Relaxed structures from a DFT study of Be on In's site in In2O3 (Ia-3)

They can include metastable forms and reference structures, such as a clean host or a free molecule. Learned potentials proposed many of the starting structures, and made any amorphous part.

A periodic cell (BeIn31O48, charge +1), relaxed in DD-RSH-CAM:
80
Lattice="0 0 -10.1568 0 10.1568 0 10.1568 0 0" pbc="T T T"
In 5.06 0.063 -10.107
In 5.066 5.114 -10.146
In 7.597 7.306 -10.137
In 2.588 8.05 -10.049
O 3.833 1.567 -9.432
O 6.474 3.768 -9.185
O 8.743 8.828 -9.166
O 1.391 6.55 -9.146
O 9.174 1.464 -8.845
O 0.946 3.756 -8.849
O 6.007 6.558 -8.797
O 6.461 0.991 -8.714
O 3.701 4.183 -8.745
O 8.767 6.051 -8.733
O 3.964 8.956 -8.586
O 1.176 9.312 -8.518
In 5.002 2.505 -7.99
In 10.085 7.572 -7.903
In 2.191 5.102 -7.634
In 7.202 5.081 -7.629
In 7.973 10.152 -7.618
In 10.041 2.678 -7.388
O 1.664 10.106 -7.423
In 5.064 7.644 -7.249
Be 3.275 9.867 -7.249
O 3.896 1.171 -6.53
O 8.75 4.122 -6.485
O 3.704 6.061 -6.47
O 6.451 9.185 -6.464
O 5.984 3.593 -6.434
O 0.947 6.404 -6.405
O 9.163 8.705 -6.371
O 8.922 1.336 -6.093
O 1.393 3.523 -6.129
O 6.474 6.406 -6.044
O 3.703 8.799 -5.999
In 2.652 2.201 -5.065
In 7.62 2.87 -5.093
In 5.074 5.082 -5.079
In 10.152 5.052 -5.051
In 2.543 7.269 -5.068
In 5.098 10.142 -5.06
In 7.591 7.928 -5.037
In 10.1 10.059 -5.013
O 6.525 1.341 -4.151
O 3.682 3.746 -4.13
O 8.743 6.406 -4.079
O 1.414 8.79 -4.054
O 1.034 1.364 -3.904
O 9.203 3.634 -3.753
O 6.448 4.109 -3.682
O 1.347 6.046 -3.665
O 4.111 6.507 -3.704
O 6.055 8.745 -3.694
O 3.779 0.989 -3.64
O 8.802 9.15 -3.603
In 5.113 2.576 -2.87
In 0.018 7.608 -2.829
In 2.225 0.008 -2.519
In 7.259 0.006 -2.512
In 2.901 5.134 -2.524
In 7.948 5.09 -2.527
In 0.006 2.557 -2.225
In 5.071 7.642 -2.152
O 8.817 1.002 -1.446
O 6.092 1.448 -1.376
O 4.127 3.762 -1.401
O 1.349 4.145 -1.431
O 6.432 6.083 -1.398
O 3.733 9.214 -1.352
O 9.181 6.527 -1.328
O 0.999 8.777 -1.24
O 1.395 1.39 -1.056
O 8.743 3.758 -0.997
O 3.661 6.497 -0.913
O 6.462 8.847 -0.922
In 2.553 2.944 -0.053
In 10.12 0.059 -0.021
In 7.59 2.239 -0.016
In 10.15 5.136 -0.023

A periodic cell (BeIn31O48, charge -1), relaxed in DD-RSH-CAM:
80
Lattice="0 0 -10.1568 0 10.1568 0 10.1568 0 0" pbc="T T T"
In 0.064 0.009 -10.092
In 5.07 0.012 -10.143
In 2.597 7.986 -10.086
O 3.841 1.496 -9.367
O 6.502 3.718 -9.209
O 1.415 6.441 -9.18
O 8.794 8.801 -9.171
O 4.269 8.585 -9.003
O 9.235 1.397 -8.792
O 0.99 3.659 -8.812
O 3.736 4.181 -8.75
O 6.1 6.466 -8.818
O 6.498 0.953 -8.747
O 8.828 6.045 -8.748
O 1.444 9.175 -8.483
In 5.059 2.516 -7.985
In 0.004 7.6 -7.941
In 2.195 5.077 -7.628
In 7.275 5.075 -7.635
In 7.97 10.142 -7.608
In 0.047 2.498 -7.271
In 5.02 7.657 -7.344
Be 2.236 9.77 -7.19
O 1.404 0.786 -6.476
O 6.079 3.711 -6.457
O 8.827 4.095 -6.5
O 3.714 6.106 -6.506
O 6.357 9.183 -6.513
O 0.954 6.451 -6.416
O 9.143 8.724 -6.402
O 4.215 1.597 -6.319
O 3.346 8.93 -6.254
O 8.778 1.339 -6.052
O 1.414 3.668 -6.066
O 6.461 6.457 -6.068
In 5.017 0.05 -5.175
In 2.581 2.154 -5.12
In 7.609 2.894 -5.107
In 5.07 5.093 -5.107
In 10.151 5.054 -5.071
In 2.512 7.301 -5.104
In 7.565 7.962 -5.067
In 10.14 10.142 -5.039
O 6.507 1.363 -4.133
O 3.66 3.756 -4.12
O 8.729 6.424 -4.102
O 1.39 8.791 -4.043
O 4.092 6.54 -3.772
O 5.994 8.78 -3.779
O 3.727 0.967 -3.661
O 0.974 1.409 -3.734
O 9.183 3.654 -3.729
O 6.428 4.124 -3.686
O 1.333 6.047 -3.671
O 8.788 9.167 -3.646
In 5.084 2.545 -2.91
In 10.155 7.614 -2.851
In 7.26 0.024 -2.554
In 2.896 5.097 -2.559
In 2.199 0.008 -2.515
In 7.962 5.073 -2.543
In 0.005 2.528 -2.184
In 5.063 7.648 -2.202
O 8.831 0.965 -1.398
O 6.081 1.423 -1.382
O 4.135 3.707 -1.392
O 1.361 4.105 -1.42
O 6.434 6.068 -1.441
O 3.73 9.195 -1.45
O 9.192 6.489 -1.343
O 0.988 8.742 -1.252
O 1.419 1.348 -0.963
O 8.754 3.731 -0.973
O 3.662 6.43 -1.006
O 6.53 8.815 -1.016
In 7.624 2.179 -0.008
In 2.592 2.901 -0.022
In 0.017 5.073 0.001
In 5.093 5.093 -0.016
In 7.619 7.282 -0.006

A periodic cell (BeIn31O48, net moment 1 μB), relaxed in DD-RSH-CAM:
80
Lattice="0 0 -10.1568 0 10.1568 0 10.1568 0 0" pbc="T T T"
In 0.049 0.029 -10.114
O 3.834 1.477 -9.361
O 6.5 3.744 -9.199
O 1.389 6.429 -9.19
O 8.814 8.81 -9.179
O 4.283 8.551 -8.961
O 6.495 0.96 -8.766
O 9.234 1.401 -8.798
O 0.98 3.659 -8.815
O 6.037 6.538 -8.806
O 3.728 4.169 -8.746
O 8.792 6.057 -8.749
O 1.523 9.149 -8.52
In 5.055 2.52 -7.977
In 0.001 7.596 -7.945
In 2.187 5.059 -7.623
In 7.274 5.074 -7.629
In 7.971 10.145 -7.617
In 0.044 2.496 -7.275
In 5.059 7.596 -7.198
Be 2.234 9.749 -7.191
O 1.415 0.753 -6.488
O 6.078 3.707 -6.454
O 8.829 4.093 -6.505
O 3.716 6.071 -6.475
O 6.365 9.173 -6.501
O 0.958 6.443 -6.426
O 9.147 8.721 -6.414
O 4.214 1.584 -6.322
O 3.375 8.893 -6.322
O 8.78 1.337 -6.06
O 1.415 3.65 -6.067
O 6.48 6.435 -6.037
In 5.045 0.07 -5.164
In 2.583 2.141 -5.124
In 7.62 2.895 -5.108
In 10.152 5.046 -5.074
In 5.069 5.064 -5.082
In 2.506 7.288 -5.101
In 7.592 7.963 -5.056
In 10.148 10.142 -5.051
O 6.514 1.364 -4.14
O 3.653 3.744 -4.112
O 8.736 6.425 -4.101
O 1.407 8.79 -4.056
O 4.092 6.537 -3.759
O 6.007 8.784 -3.769
O 3.741 0.953 -3.652
O 0.983 1.408 -3.743
O 9.18 3.657 -3.73
O 6.43 4.124 -3.677
O 1.336 6.043 -3.675
O 8.799 9.174 -3.653
In 5.083 2.563 -2.919
In 10.15 7.605 -2.87
In 7.279 0.035 -2.567
In 2.889 5.092 -2.555
In 2.198 0.015 -2.527
In 7.956 5.084 -2.539
In 0.011 2.537 -2.198
In 5.064 7.652 -2.208
O 8.834 0.976 -1.405
O 6.106 1.467 -1.406
O 4.13 3.718 -1.385
O 1.357 4.107 -1.419
O 6.426 6.089 -1.42
O 3.714 9.196 -1.393
O 9.185 6.498 -1.343
O 0.961 8.752 -1.287
O 1.423 1.348 -0.969
O 8.751 3.74 -0.977
O 3.654 6.456 -0.983
O 6.492 8.846 -0.987
In 5.096 0.117 -0.084
In 7.641 2.206 0
In 2.58 2.901 -0.019
In 5.084 5.096 -0.006
In 10.154 5.068 0
In 7.62 7.3 -0.004
In 2.49 7.955 -0.01

A periodic cell (BeIn31O48, charge +2, atomic moments summing to 0.9 μB), relaxed in r2SCAN:
80
Lattice="0 0 -10.1568 0 10.1568 0 10.1568 0 0" pbc="T T T"
In 5.111 0.045 -10.141
In 5.069 5.101 -10.139
In 7.595 7.29 -10.135
In 2.626 8.028 -10.075
O 3.639 1.333 -9.154
O 6.487 3.772 -9.166
O 8.792 8.81 -9.163
O 1.403 6.578 -9.113
O 9.212 1.431 -8.864
O 0.968 3.748 -8.857
O 5.978 6.586 -8.799
O 6.453 1.021 -8.715
O 3.721 4.104 -8.737
O 8.764 6.016 -8.738
O 3.994 9.018 -8.639
O 1.241 9.332 -8.462
Be 3.38 0.277 -7.894
In 5.059 2.556 -7.949
In 10.042 7.509 -7.854
In 7.982 0.004 -7.619
In 2.214 5.083 -7.616
In 7.192 5.116 -7.599
O 1.793 10.119 -7.476
In 10.022 2.705 -7.4
In 5.015 7.685 -7.244
O 3.918 1.243 -6.587
O 8.758 4.16 -6.485
O 3.727 6.023 -6.488
O 6.458 9.209 -6.495
O 6.01 3.614 -6.39
O 0.959 6.407 -6.38
O 9.195 8.733 -6.362
O 8.92 1.352 -6.095
O 1.402 3.533 -6.137
O 6.475 6.439 -6.04
O 3.708 8.735 -5.895
In 2.653 2.21 -5.076
In 7.629 2.871 -5.083
In 5.091 5.101 -5.055
In 5.063 10.139 -5.102
In 0.008 5.038 -5.036
In 2.544 7.247 -5.036
In 7.589 7.939 -5.032
In 10.088 10.098 -4.962
O 6.516 1.328 -4.165
O 3.668 3.756 -4.112
O 8.748 6.408 -4.088
O 1.409 8.807 -4.049
O 1.035 1.403 -3.861
O 9.202 3.622 -3.751
O 3.782 0.991 -3.655
O 6.447 4.107 -3.656
O 4.121 6.481 -3.682
O 6.043 8.74 -3.711
O 1.35 6.026 -3.633
O 8.801 9.153 -3.573
In 5.11 2.571 -2.879
In 0.024 7.598 -2.831
In 7.238 0.012 -2.54
In 2.907 5.093 -2.503
In 7.957 5.09 -2.529
In 2.249 10.152 -2.536
In 0.034 2.562 -2.228
In 5.089 7.624 -2.173
O 8.801 1.023 -1.489
O 1.359 4.115 -1.421
O 6.422 6.06 -1.403
O 3.767 9.21 -1.382
O 6.058 1.453 -1.344
O 4.117 3.663 -1.333
O 9.182 6.543 -1.315
O 1.019 8.743 -1.229
O 1.42 1.342 -1.009
O 8.759 3.767 -0.983
O 3.65 6.457 -0.905
O 6.512 8.848 -0.926
In 10.064 0.022 -0.108
In 7.606 2.261 -0.023
In 2.55 2.875 -0.004
In 0.021 5.144 -0.036
